Crystal record: Zr2TiSnTe8 (P2/m)

The starting structure is that of ZrTiTe4 (P2/m), with half of the Ti replaced by Sn in one ordered arrangement.

VASP relaxed the cell in PBE, with PBE PAW potentials (Ti_sv, Zr_sv, Sn_d, Te), a 450 eV cutoff, Gaussian smearing of 0.1 eV. That geometry also served for r2SCAN (VASP). A copy was also relaxed with the machine-learned potential MACE-MPA-0.

Computing times, on virtual CPUs of a shared server
Method | k-points | One run
PBE (VASP) | 5×4×5 | 2.1 min on 6 CPUs
r2SCAN (VASP) | 5×4×5 | 9.1 min on 4 CPUs
MACE-MPA-0 | n/a | under 1 s on 1 CPU
One run is the wall time to compute the 12-atom cell from scratch, at fixed geometry with those k-points, plus any analysis of its bands, orbitals and charges, which differs between methods.

The density of states is a broadened average over interpolated bands, and can be 20% or more from the value at the Fermi level itself.

The crystal is monoclinic (P2/m). Its primitive cell in POSCAR format:
Zr2TiSnTe8
1.0
6.9571 0 0.0534
0 8.0752 0
0.0356 0 6.8559
Ti Zr Sn Te
1 2 1 8
Direct
0 0.5 0
0.5 0.252 0
0.5 0.748 0
0 0 0
0.8322 0.2734 0.2524
0.1678 0.2734 0.7476
0.3568 0 0.2653
0.6432 0 0.7347
0.8322 0.7266 0.2524
0.1678 0.7266 0.7476
0.3196 0.5 0.2549
0.6804 0.5 0.7451

At 0 K, MACE-MPA-0 finds no imaginary vibration in a supercell of 24 atoms.

Method | Formation energy (eV/atom) | Volume per atom (Å³) | Bulk modulus (GPa) | Density of states within 0.4 eV of E_F (states/eV per atom)
PBE | −0.616 | 32.10 | n/a | 0.43
MACE-MPA-0 | −0.649 | 33.36 | 11 | n/a
r2SCAN | n/a | n/a | n/a | 0.37

It has no band gap in PBE, and the states at the Fermi level are mainly Te p. Local-orbital WC in the program SIESTA disagrees on the volume per atom, giving 29.59 Å³.